Relaxed structures: Ru2Al3

Biaxial strain was applied to Ru2Al3 in the (110) plane. Positive strain is tensile. The atoms and the rest of the lattice relaxed, so that the only stress is the imposed one.

Ru2Al3 (I4/mmm), relaxed in revTPSS (VASP):
{"group": "I4/mmm", "cell": {"a": 3.077, "c": 14.263}, "sites": [["Al", "2a", 0, 0, 0], ["Al", "4e", 0, 0, 0.1941], ["Ru", "4e", 0, 0, 0.3944]]}

Ru2Al3 (I4/mmm), -1.5% biaxial strain in the (110) plane, relaxed in r2SCAN (our DFT code):
{"group": "Fmmm", "cell": {"a": 4.288, "b": 4.392, "c": 14.053}, "sites": [["Al", "4a", 0, 0, 0], ["Al", "8i", 0, 0, 0.1947], ["Ru", "8i", 0, 0, 0.3938]]}

Ru2Al3 (I4/mmm), -1.5% biaxial strain in the (110) plane, relaxed in PBEsol (our DFT code):
{"group": "Fmmm", "cell": {"a": 4.283, "b": 4.388, "c": 14.026}, "sites": [["Al", "4a", 0, 0, 0], ["Al", "8i", 0, 0, 0.1946], ["Ru", "8i", 0, 0, 0.394]]}

Ru2Al3 (I4/mmm), -1.5% biaxial strain in the (110) plane, relaxed in AM05 (VASP):
{"group": "Fmmm", "cell": {"a": 4.28, "b": 4.383, "c": 14.025}, "sites": [["Al", "4a", 0, 0, 0], ["Al", "8i", 0, 0, 0.1948], ["Ru", "8i", 0, 0, 0.3942]]}

Ru2Al3 (I4/mmm), -1.5% biaxial strain in the (110) plane, relaxed in OFR2 (VASP):
{"group": "Fmmm", "cell": {"a": 4.283, "b": 4.387, "c": 14.002}, "sites": [["Al", "4a", 0, 0, 0], ["Al", "8i", 0, 0, 0.1948], ["Ru", "8i", 0, 0, 0.394]]}

Ru2Al3 (I4/mmm), -1.5% biaxial strain in the (110) plane, relaxed in revTPSS (VASP):
{"group": "Fmmm", "cell": {"a": 4.287, "b": 4.391, "c": 14.049}, "sites": [["Al", "4a", 0, 0, 0], ["Al", "8i", 0, 0, 0.1949], ["Ru", "8i", 0, 0, 0.3942]]}

Ru2Al3 (I4/mmm), -1.5% biaxial strain in the (110) plane, relaxed in HSE06 (our DFT code):
{"group": "Fmmm", "cell": {"a": 4.27, "b": 4.375, "c": 14.057}, "sites": [["Al", "4a", 0, 0, 0], ["Al", "8i", 0, 0, 0.1939], ["Ru", "8i", 0, 0, 0.3937]]}

Ru2Al3 (I4/mmm), -3% biaxial strain in the (110) plane, relaxed in r2SCAN (our DFT code):
{"group": "Fmmm", "cell": {"a": 4.223, "b": 4.431, "c": 13.839}, "sites": [["Al", "4a", 0, 0, 0], ["Al", "8i", 0, 0, 0.1955], ["Ru", "8i", 0, 0, 0.3937]]}

Ru2Al3 (I4/mmm), -3% biaxial strain in the (110) plane, relaxed in PBEsol (our DFT code):
{"group": "Fmmm", "cell": {"a": 4.218, "b": 4.427, "c": 13.812}, "sites": [["Al", "4a", 0, 0, 0], ["Al", "8i", 0, 0, 0.1954], ["Ru", "8i", 0, 0, 0.3939]]}

Ru2Al3 (I4/mmm), -3% biaxial strain in the (110) plane, relaxed in AM05 (VASP):
{"group": "Fmmm", "cell": {"a": 4.214, "b": 4.422, "c": 13.812}, "sites": [["Al", "4a", 0, 0, 0], ["Al", "8i", 0, 0, 0.1956], ["Ru", "8i", 0, 0, 0.3941]]}

Ru2Al3 (I4/mmm), -3% biaxial strain in the (110) plane, relaxed in OFR2 (VASP):
{"group": "Fmmm", "cell": {"a": 4.218, "b": 4.427, "c": 13.788}, "sites": [["Al", "4a", 0, 0, 0], ["Al", "8i", 0, 0, 0.1957], ["Ru", "8i", 0, 0, 0.3938]]}

Ru2Al3 (I4/mmm), -3% biaxial strain in the (110) plane, relaxed in revTPSS (VASP):
{"group": "Fmmm", "cell": {"a": 4.222, "b": 4.429, "c": 13.835}, "sites": [["Al", "4a", 0, 0, 0], ["Al", "8i", 0, 0, 0.1957], ["Ru", "8i", 0, 0, 0.394]]}

Ru2Al3 (I4/mmm), -3% biaxial strain in the (110) plane, relaxed in HSE06 (our DFT code):
{"group": "Fmmm", "cell": {"a": 4.205, "b": 4.414, "c": 13.843}, "sites": [["Al", "4a", 0, 0, 0], ["Al", "8i", 0, 0, 0.1948], ["Ru", "8i", 0, 0, 0.3935]]}

Ru2Al3 (I4/mmm), -4.5% biaxial strain in the (110) plane, relaxed in r2SCAN (our DFT code):
{"group": "Fmmm", "cell": {"a": 4.157, "b": 4.469, "c": 13.625}, "sites": [["Al", "4a", 0, 0, 0], ["Al", "8i", 0, 0, 0.1962], ["Ru", "8i", 0, 0, 0.3936]]}

Ru2Al3 (I4/mmm), -4.5% biaxial strain in the (110) plane, relaxed in PBEsol (our DFT code):
{"group": "Fmmm", "cell": {"a": 4.153, "b": 4.467, "c": 13.598}, "sites": [["Al", "4a", 0, 0, 0], ["Al", "8i", 0, 0, 0.1962], ["Ru", "8i", 0, 0, 0.3938]]}

Ru2Al3 (I4/mmm), -4.5% biaxial strain in the (110) plane, relaxed in AM05 (VASP):
{"group": "Fmmm", "cell": {"a": 4.149, "b": 4.46, "c": 13.598}, "sites": [["Al", "4a", 0, 0, 0], ["Al", "8i", 0, 0, 0.1963], ["Ru", "8i", 0, 0, 0.394]]}

Ru2Al3 (I4/mmm), -4.5% biaxial strain in the (110) plane, relaxed in OFR2 (VASP):
{"group": "Fmmm", "cell": {"a": 4.152, "b": 4.467, "c": 13.575}, "sites": [["Al", "4a", 0, 0, 0], ["Al", "8i", 0, 0, 0.1964], ["Ru", "8i", 0, 0, 0.3938]]}

Ru2Al3 (I4/mmm), -4.5% biaxial strain in the (110) plane, relaxed in revTPSS (VASP):
{"group": "Fmmm", "cell": {"a": 4.156, "b": 4.468, "c": 13.621}, "sites": [["Al", "4a", 0, 0, 0], ["Al", "8i", 0, 0, 0.1964], ["Ru", "8i", 0, 0, 0.394]]}

Ru2Al3 (I4/mmm), -4.5% biaxial strain in the (110) plane, relaxed in HSE06 (our DFT code):
{"group": "Fmmm", "cell": {"a": 4.14, "b": 4.452, "c": 13.629}, "sites": [["Al", "4a", 0, 0, 0], ["Al", "8i", 0, 0, 0.1956], ["Ru", "8i", 0, 0, 0.3935]]}

Ru2Al3 (I4/mmm), -4.5% biaxial strain in the (110) plane, other dimensions held, relaxed in r2SCAN (our DFT code):
{"group": "Fmmm", "cell": {"a": 4.157, "b": 4.353, "c": 13.625}, "sites": [["Al", "4a", 0, 0, 0], ["Al", "8i", 0, 0, 0.1961], ["Ru", "8i", 0, 0, 0.3939]]}

Ru2Al3 (I4/mmm), -4.5% biaxial strain in the (110) plane, other dimensions held, relaxed in PBEsol (our DFT code):
{"group": "Fmmm", "cell": {"a": 4.153, "b": 4.348, "c": 13.598}, "sites": [["Al", "4a", 0, 0, 0], ["Al", "8i", 0, 0, 0.1961], ["Ru", "8i", 0, 0, 0.394]]}

Ru2Al3 (I4/mmm), -4.5% biaxial strain in the (110) plane, other dimensions held, relaxed in AM05 (VASP):
{"group": "Fmmm", "cell": {"a": 4.149, "b": 4.345, "c": 13.598}, "sites": [["Al", "4a", 0, 0, 0], ["Al", "8i", 0, 0, 0.1962], ["Ru", "8i", 0, 0, 0.3942]]}

Ru2Al3 (I4/mmm), -4.5% biaxial strain in the (110) plane, other dimensions held, relaxed in OFR2 (VASP):
{"group": "Fmmm", "cell": {"a": 4.152, "b": 4.348, "c": 13.575}, "sites": [["Al", "4a", 0, 0, 0], ["Al", "8i", 0, 0, 0.1963], ["Ru", "8i", 0, 0, 0.394]]}

Ru2Al3 (I4/mmm), -4.5% biaxial strain in the (110) plane, other dimensions held, relaxed in revTPSS (VASP):
{"group": "Fmmm", "cell": {"a": 4.156, "b": 4.352, "c": 13.621}, "sites": [["Al", "4a", 0, 0, 0], ["Al", "8i", 0, 0, 0.1963], ["Ru", "8i", 0, 0, 0.3942]]}

Ru2Al3 (I4/mmm), -4.5% biaxial strain in the (110) plane, other dimensions held, relaxed in HSE06 (our DFT code):
{"group": "Fmmm", "cell": {"a": 4.14, "b": 4.335, "c": 13.629}, "sites": [["Al", "4a", 0, 0, 0], ["Al", "8i", 0, 0, 0.1955], ["Ru", "8i", 0, 0, 0.3937]]}
